Relaxed structures: Ge3Si3N8

In Ge3Si3N8, one Si atom in 6 (6-fold site) was replaced by B, Al or Sb. All runs used one cell of 28 atoms, in which the atoms and the lattice relaxed.

B substituting for Si (6-fold site) in Ge3Si3N8 (Imm2), 1 in 6, spin-polarized, relaxed in PBE (VASP):
28
Lattice="-5.6954 0 0.0925 0 -5.719 0 -0.1314 0 8.0673" pbc="T T T"
Ge -0.019 0 0.034
N -1.533 -2.86 0.945
Ge -2.869 -4.302 0.965
N -4.376 -2.86 0.993
Ge -2.869 -1.417 0.965
N -4.198 0 1.179
N -1.503 0 1.161
Si -0.091 -2.86 2.061
N -2.867 -4.448 2.99
N -2.867 -1.271 2.99
Si -1.443 0 3.043
N -5.727 -4.392 3.111
N -5.727 -1.327 3.111
Si -4.28 0 3.073
Ge -2.869 -2.86 4.008
N -4.384 -2.86 5.046
N -4.315 0 5.015
N -1.363 0 4.97
Ge -5.663 -4.272 5.168
N -1.382 -2.86 5.158
Ge -5.663 -1.447 5.168
Si -2.829 0 6.05
Si -1.733 -2.86 6.955
N -2.812 -4.296 7.069
N -2.812 -1.423 7.069
N -5.771 -4.088 7.174
N -5.771 -1.631 7.174
B -5.166 -2.86 7.747

Al substituting for Si (6-fold site) in Ge3Si3N8 (Imm2), 1 in 6, spin-polarized, relaxed in PBE (VASP):
28
Lattice="-5.7085 0 0.0192 0 -5.7189 0 -0.0272 0 8.0788" pbc="T T T"
Ge -0.036 0 0.007
N -1.459 -2.859 0.928
Ge -2.87 -4.29 1.009
N -4.249 -2.859 1.016
Ge -2.87 -1.429 1.009
N -4.223 0 1.152
N -1.516 0 1.166
Si -5.71 -2.859 2.032
N -2.861 -4.446 3.003
N -0.017 -4.394 3.031
N -2.861 -1.273 3.003
N -0.017 -1.325 3.031
Si -4.292 0 3.042
Si -1.44 0 3.034
Ge -2.875 -2.859 4.048
N -1.411 0 4.938
N -4.31 0 4.972
Ge -5.714 -4.29 5.077
N -4.387 -2.859 5.116
Ge -5.714 -1.429 5.077
N -1.369 -2.859 5.178
Si -2.84 0 6.062
N -0.074 -4.175 7.025
N -0.074 -1.544 7.025
N -2.823 -4.235 7.085
Al -4.298 -2.859 7.086
Si -1.446 -2.859 7.074
N -2.823 -1.484 7.085

Sb substituting for Si (6-fold site) in Ge3Si3N8 (Imm2), 1 in 6, relaxed in PBE (VASP):
28
Lattice="-5.8041 0 -0.0044 0 -5.7766 0 0.0064 0 8.191" pbc="T T T"
Ge -0.037 0 0.077
N -1.466 -2.888 0.933
Ge -2.86 -4.348 1.083
N -4.294 -2.888 1.096
Ge -2.86 -1.429 1.083
N -4.266 0 1.156
N -1.524 0 1.198
Si -0.002 -2.888 2.06
N -2.89 -4.496 3.043
N -2.89 -1.281 3.043
N -0.015 -4.442 3.068
N -0.015 -1.335 3.068
Si -4.344 0 3.071
Si -1.454 0 3.073
Ge -2.894 -2.888 4.08
N -4.374 0 5.022
N -1.424 0 4.976
Ge -0.036 -4.347 5.063
N -4.475 -2.888 5.081
Ge -0.036 -1.43 5.063
N -1.379 -2.888 5.247
Si -2.852 0 6.066
N -0.111 -4.261 7.109
N -0.111 -1.516 7.109
N -2.782 -4.313 7.171
Sb -4.342 -2.888 7.165
Si -1.44 -2.888 7.158
N -2.782 -1.464 7.171
